Computed properties of BaNaAl8 (Cmmm)

BaNaAl8 was modelled from BaSrAl8 (Cmmm; itself made from BaAl4 by substitution) by replacing Sr by Na.

Method
The geometry is from PBE (VASP, 450 eV cutoff) under symmetry constraints. Values from the machine-learned potential PET-OMAD-S follow a separate relaxation.

Computing times, on virtual CPUs of a shared server
Method | k-points | One run
PBE (VASP) | 5×5×5 | 88 s on 1 CPU
PET-OMAD-S | n/a | under 1 s on 1 CPU
One run is the wall time to compute the 10-atom cell from scratch, at fixed geometry with those k-points, plus any analysis of its bands, orbitals and charges, which differs between methods.

The density of states is a broadened average over interpolated bands, and can be 20% or more from the value at the Fermi level itself. In a related crystal, the density of states at E_F still moved on a denser k-mesh.

Structure
The crystal is orthorhombic (Cmmm). Its primitive cell in extended XYZ format, in Å:
10
Lattice="3.1291 -5.7989 0 3.1291 5.7989 0 0 0 6.2403" pbc="T T T"
Al 1.565 -2.899 1.567
Al 1.565 2.899 1.567
Al 3.129 -1.327 0
Al 3.129 1.327 0
Al 1.565 2.899 4.674
Al 1.565 -2.899 4.674
Al 3.129 4.465 3.12
Al 3.129 -4.465 3.12
Na 3.129 0 3.12
Ba 0 0 0

Stability
At 0 K, PET-OMAD-S finds no imaginary vibration in a supercell of 80 atoms.

Properties
Property | Method and value
Formation energy (eV/atom) | PBE gives −0.088, PET-OMAD-S gives −0.057
Volume per atom (Å³) | PBE gives 22.65, PET-OMAD-S gives 22.09
Bulk modulus (GPa) | PET-OMAD-S gives 48
Density of states at E_F (states/eV per atom) | PBE gives 0.26

It has no band gap in PBE, and the states at the Fermi level are mainly Al p and Al s.